Ba10N4SeS3 (P1)

Ba10N4SeS3 was modelled from Ca5N2Se2 (C2/m) by replacing 75% of the Se by S in an ordered pattern, then replacing Ca by Ba.

Structure relaxed by HSE06 in our DFT code. Also run on that structure: G0W0@r2SCAN (VASP). Relaxed separately: r2SCAN (our DFT code).

Computing times, on virtual CPUs of a shared AMD EPYC server
Method | k-points | One run
HSE06 (our DFT code) | 2×2×2 | 1.7 min on 2 CPUs
r2SCAN (our DFT code) | 3×3×3 | 2 min on 2 CPUs
TM (VASP) | 3×3×3 | not given
SCAN (VASP) | 3×3×3 | not given
HSE12s+SOC (our DFT code) | 3×3×3 | 5.3 min on 16 CPUs
G0W0@r2SCAN (VASP) | 2×2×2 | not given
One run is the wall time to compute the 18-atom cell from scratch, at fixed geometry with those k-points, plus any analysis of its bands, orbitals and charges, which differs between methods. Semilocal runs correct the energies, forces and stresses of HSE06 (our DFT code) and HSE12s+SOC (our DFT code) for a coarse k-mesh, and a single run's time leaves them out.

The G0W0@r2SCAN gap is rough, as its basis and k-mesh aren't fully converged. The formation energy's elemental references include the S8 molecule. The HSE06 k-mesh is coarse, which can put its gap about 0.1 eV off.

The crystal is triclinic (P1). Its primitive cell in extended XYZ format, in Å:
18
Lattice="7.5482 -2.6083 -0.0054 2.6193 2.538 7.122 -4.8978 -5.2004 7.1885" pbc="T T T"
N 7.072 -2.665 3.237
N 2.34 -2.572 10.201
N -2.027 -2.667 11.241
N 3.152 -2.613 3.946
Ba 5.176 -5.191 13.753
Ba 2.663 -2.719 7.666
Ba 5.691 -2.725 5.358
Ba 0.978 -2.559 12.394
Ba -0.626 -2.664 9.075
Ba 4.574 -2.583 1.852
Ba 2.312 -0.297 4.57
Ba 2.232 -4.957 4.41
Ba 3.025 -5.476 9.937
Ba 0.291 -2.376 2.526
S 0.693 -5.154 7.388
S 0.674 -0.132 7.404
S 4.557 -5.29 6.981
Se 4.666 0.032 6.838

At 0 K, PBEsol in our DFT code finds no imaginary vibration at the zone centre.

Property | HSE06 | G0W0@r2SCAN | r2SCAN
Band gap (eV) | 1.52 | 1.08 | 0.95
Formation energy (eV/atom) | −1.169 | n/a | −1.331
Volume per atom (Å³) | 30.97 | n/a | 31.06
Bulk modulus (GPa) | 32 | n/a | 32

TM typically makes a semiconductor's gap 1.0 eV too narrow. TM in the program VASP disagrees on the band gap, giving 0.54 eV.